Computed properties of BaSrIrO4 (Cmmm)

This crystal was built from Ba2IrO4 (I4/mmm) by replacing 50% of the Ba by Sr in an ordered pattern, then rearranging the Sr and Ba atoms into a pattern of space group Cmmm.

Method
VASP relaxed the cell in r2SCAN, with PBE PAW potentials (O, Sr_sv, Ba_sv_GW, Ir), a 520 eV cutoff, Gaussian smearing of 0.1 eV. A copy was also relaxed with PBEsol (Quantum ESPRESSO) and the machine-learned potential SevenNet-l3i5.

Computing times, on virtual CPUs of a shared Intel Xeon server
Method | k-points | One run
r2SCAN (VASP) | 6×6×6 | not given
r2SCAN (GPAW) | 6×6×6 | 12 min on 8 CPUs
PBEsol (Quantum ESPRESSO) | 6×6×6 | not given
mBEEF (VASP) | 6×6×6 | not given
SevenNet-l3i5 | n/a | under 1 s on 1 CPU
One run is the wall time to compute the 14-atom cell from scratch, at fixed geometry with those k-points, plus any analysis of its bands, orbitals and charges, which differs between methods.

A machine-learned potential finds that this structure, once disturbed, distorts and gains at least 11 meV per atom. The density of states is a broadened average over interpolated bands, and can be 20% or more from the value at the Fermi level itself.

Structure
Orthorhombic, Cmmm (No. 65), with a = 5.633 Å, b = 12.992 Å, c = 5.627 Å
O 8o (0.236, 0, 0.264), 4j (0, 0.3394, 1/2), 4i (0, 0.1576, 0)
Sr 4j (0, 0.1428, 1/2)
Ba 4i (0, 0.3534, 0)
Ir 2a (0, 0, 0), 2c (0, 1/2, 1/2)

Stability
At 0 K, SevenNet-l3i5 finds it unstable, with imaginary vibration at the zone centre (down to 118i cm⁻¹). In r2SCAN another ordering, of space group I4mm, lies 6 meV/atom lower.

Properties
Formation energy (eV/atom): r2SCAN gives −2.160, PBEsol gives −2.005, SevenNet-l3i5 gives −1.889
Volume per atom (Å³): r2SCAN gives 14.71, PBEsol gives 14.37, SevenNet-l3i5 gives 15.13
Density of states within 0.4 eV of E_F (states/eV per atom): r2SCAN gives 0.45, PBEsol gives 0.45

It has no band gap in r2SCAN, and the states at the Fermi level are mainly Ir d and O p. The hybrid HSE06 in the program VASP has no result, as it failed a test of convergence.